Relaxed structures: In2GaAlAs4

The amount of Ge in In2GaAlAs4 was varied, by putting it in place of one In atom (site 2 of 2) in cells of 32 and 16 atoms. In each cell the atoms and the lattice relaxed.

In2GaAlAs4 (R3m), relaxed in WC (SIESTA):
{"group": "R3m", "cell": {"a": 4.176, "c": 40.986}, "sites": [["Al", "3a", 0, 0, 0.2503], ["As", "3a", 0, 0, 0.1903], ["As", "3a", 0, 0, 0.4352], ["As", "3a", 0, 0, 0.69], ["As", "3a", 0, 0, 0.9348], ["Ga", "3a", 0, 0, 0.7501], ["In", "3a", 0, 0, 0.4997], ["In", "3a", 0, 0, 0.9995]]}

Ge substituting for In (site 2 of 2) in In2GaAlAs4 (R3m), 12.5% Ge, relaxed in r2SCAN (VASP):
{"group": "R3m", "cell": {"a": 8.325, "c": 40.742}, "sites": [["Al", "3a", 0, 0, 0.7504], ["Al", "9b", 0.0029, 0.5014, 0.7497], ["As", "3a", 0, 0, 0.19], ["As", "3a", 0, 0, 0.4335], ["As", "3a", 0, 0, 0.6906], ["As", "3a", 0, 0, 0.9379], ["As", "9b", 0.0003, 0.5001, 0.9348], ["As", "9b", 0.0104, 0.5052, 0.6891], ["As", "9b", 0.1667, 0.3334, 0.7682], ["As", "9b", 0.1669, 0.3338, 0.5239], ["Ga", "3a", 0, 0, 0.25], ["Ga", "9b", 0.0001, 0.5001, 0.2509], ["Ge", "3a", 0, 0, 0.0003], ["In", "3a", 0, 0, 0.4995], ["In", "9b", 0.0006, 0.5003, 0.5], ["In", "9b", 0.1677, 0.3355, 0.3325]]}

Ge substituting for In (site 2 of 2) in In2GaAlAs4 (R3m), 12.5% Ge, relaxed in PBEsol (VASP):
{"group": "R3m", "cell": {"a": 8.314, "c": 40.644}, "sites": [["Al", "3a", 0, 0, 0.7506], ["Al", "9b", 0.0031, 0.5016, 0.7498], ["As", "3a", 0, 0, 0.19], ["As", "3a", 0, 0, 0.4335], ["As", "3a", 0, 0, 0.6905], ["As", "3a", 0, 0, 0.9379], ["As", "9b", 0.0004, 0.5002, 0.9347], ["As", "9b", 0.0106, 0.5053, 0.689], ["As", "9b", 0.1667, 0.3334, 0.7683], ["As", "9b", 0.1669, 0.3339, 0.5239], ["Ga", "3a", 0, 0, 0.2501], ["Ga", "9b", 0.0001, 0.5, 0.251], ["Ge", "3a", 0, 0, 0.0002], ["In", "3a", 0, 0, 0.4995], ["In", "9b", 0.0006, 0.5003, 0.5], ["In", "9b", 0.1679, 0.3357, 0.3324]]}

Ge substituting for In (site 2 of 2) in In2GaAlAs4 (R3m), 12.5% Ge, relaxed in WC (SIESTA):
{"group": "R3m", "cell": {"a": 8.353, "c": 40.851}, "sites": [["Al", "3a", 0, 0, 0.2506], ["Al", "9b", 0.0029, 0.5015, 0.25], ["As", "3a", 0, 0, 0.1906], ["As", "3a", 0, 0, 0.4376], ["As", "3a", 0, 0, 0.6899], ["As", "3a", 0, 0, 0.9334], ["As", "9b", 0.0003, 0.5002, 0.4348], ["As", "9b", 0.0092, 0.5046, 0.1892], ["As", "9b", 0.1667, 0.3334, 0.2682], ["As", "9b", 0.1669, 0.3339, 0.0238], ["Ga", "3a", 0, 0, 0.7502], ["Ga", "9b", 0.0001, 0.5, 0.751], ["Ge", "3a", 0, 0, 0.5002], ["In", "3a", 0, 0, 0.9994], ["In", "9b", 0.0005, 0.5003, 0.9999], ["In", "9b", 0.1679, 0.3357, 0.8324]]}

Ge substituting for In (site 2 of 2) in In2GaAlAs4 (R3m), 25% Ge, relaxed in r2SCAN (VASP):
16
Lattice="-2.0899 3.6198 0 -2.0899 -3.6198 0 0 2.4132 26.6554" pbc="T T T"
In -2.09 3.62 0.13
As -2.09 1.207 1.102
Ga -2.09 1.207 3.551
As -2.09 -1.207 4.263
Ge -2.09 -1.207 6.728
As -2.09 3.62 7.332
Al -2.09 3.62 9.811
As -2.09 1.207 10.533
In -2.09 1.207 13.196
As -2.09 -1.207 14.153
Ga -2.09 -1.207 16.612
As -2.09 3.62 17.348
In -2.09 3.62 19.988
As -2.09 1.207 20.961
Al -2.09 1.207 23.403
As -2.09 -1.207 24.142

Ge substituting for In (site 2 of 2) in In2GaAlAs4 (R3m), 25% Ge, relaxed in PBEsol (VASP):
16
Lattice="-2.083 3.6079 0 -2.083 -3.6079 0 0 2.4053 26.6856" pbc="T T T"
In -2.083 3.608 0.114
As -2.083 1.203 1.092
Ga -2.083 1.203 3.535
As -2.083 -1.203 4.242
Ge -2.083 -1.203 6.704
As -2.083 3.608 7.364
Al -2.083 3.608 9.854
As -2.083 1.203 10.566
In -2.083 1.203 13.225
As -2.083 -1.203 14.183
Ga -2.083 -1.203 16.642
As -2.083 3.608 17.373
In -2.083 3.608 20.006
As -2.083 1.203 20.98
Al -2.083 1.203 23.425
As -2.083 -1.203 24.165

Ge substituting for In (site 2 of 2) in In2GaAlAs4 (R3m), 25% Ge, relaxed in WC (SIESTA):
16
Lattice="-2.097 3.6321 0 -2.097 -3.6321 0 0 2.4214 26.7905" pbc="T T T"
In -2.097 3.632 0.106
As -2.097 1.211 1.081
Ga -2.097 1.211 3.543
As -2.097 -1.211 4.261
Ge -2.097 -1.211 6.753
As -2.097 3.632 7.399
Al -2.097 3.632 9.893
As -2.097 1.211 10.609
In -2.097 1.211 13.279
As -2.097 -1.211 14.238
Ga -2.097 -1.211 16.711
As -2.097 3.632 17.444
In -2.097 3.632 20.089
As -2.097 1.211 21.063
Al -2.097 1.211 23.517
As -2.097 -1.211 24.247
